Relaxed structures: NiSb2

Biaxial strain was applied to NiSb2 in the (010) plane. Positive strain is tensile. The atoms and the rest of the lattice relaxed, so that the only stress is the imposed one.

NiSb2 (Pnnm), -0.5% biaxial strain in the (010) plane, relaxed in PBE (VASP):
{"group": "Pnnm", "cell": {"a": 5.195, "b": 6.387, "c": 3.876}, "sites": [["Ni", "2a", 0, 0, 0], ["Sb", "4g", 0.2201, 0.3578, 0]]}

NiSb2 (Pnnm), -0.5% biaxial strain in the (010) plane, relaxed in LDA (CP2K):
{"group": "Pnnm", "cell": {"a": 5.105, "b": 6.262, "c": 3.787}, "sites": [["Ni", "2a", 0, 0, 0], ["Sb", "4g", 0.2185, 0.3578, 0]]}

NiSb2 (Pnnm), -1% biaxial strain in the (010) plane, relaxed in PBE (VASP):
{"group": "Pnnm", "cell": {"a": 5.169, "b": 6.405, "c": 3.857}, "sites": [["Ni", "2a", 0, 0, 0], ["Sb", "4g", 0.2196, 0.3572, 0]]}

NiSb2 (Pnnm), -1% biaxial strain in the (010) plane, relaxed in LDA (CP2K):
{"group": "Pnnm", "cell": {"a": 5.079, "b": 6.28, "c": 3.768}, "sites": [["Ni", "2a", 0, 0, 0], ["Sb", "4g", 0.2179, 0.3572, 0]]}

NiSb2 (Pnnm), -1.5% biaxial strain in the (010) plane, relaxed in PBE (VASP):
{"group": "Pnnm", "cell": {"a": 5.143, "b": 6.424, "c": 3.837}, "sites": [["Ni", "2a", 0, 0, 0], ["Sb", "4g", 0.2191, 0.3566, 0]]}

NiSb2 (Pnnm), -1.5% biaxial strain in the (010) plane, relaxed in r2SCAN (GPAW):
{"group": "Pnnm", "cell": {"a": 5.114, "b": 6.35, "c": 3.805}, "sites": [["Ni", "2a", 0, 0, 0], ["Sb", "4g", 0.2179, 0.3583, 0]]}

NiSb2 (Pnnm), -1.5% biaxial strain in the (010) plane, relaxed in LDA (CP2K):
{"group": "Pnnm", "cell": {"a": 5.053, "b": 6.3, "c": 3.749}, "sites": [["Ni", "2a", 0, 0, 0], ["Sb", "4g", 0.2173, 0.3566, 0]]}

NiSb2 (Pnnm), -1.5% biaxial strain in the (010) plane, other dimensions held, relaxed in PBE (VASP):
{"group": "Pnnm", "cell": {"a": 5.143, "b": 6.369, "c": 3.837}, "sites": [["Ni", "2a", 0, 0, 0], ["Sb", "4g", 0.2196, 0.3569, 0]]}

NiSb2 (Pnnm), -1.5% biaxial strain in the (010) plane, other dimensions held, relaxed in LDA (CP2K):
{"group": "Pnnm", "cell": {"a": 5.053, "b": 6.243, "c": 3.749}, "sites": [["Ni", "2a", 0, 0, 0], ["Sb", "4g", 0.2179, 0.3571, 0]]}
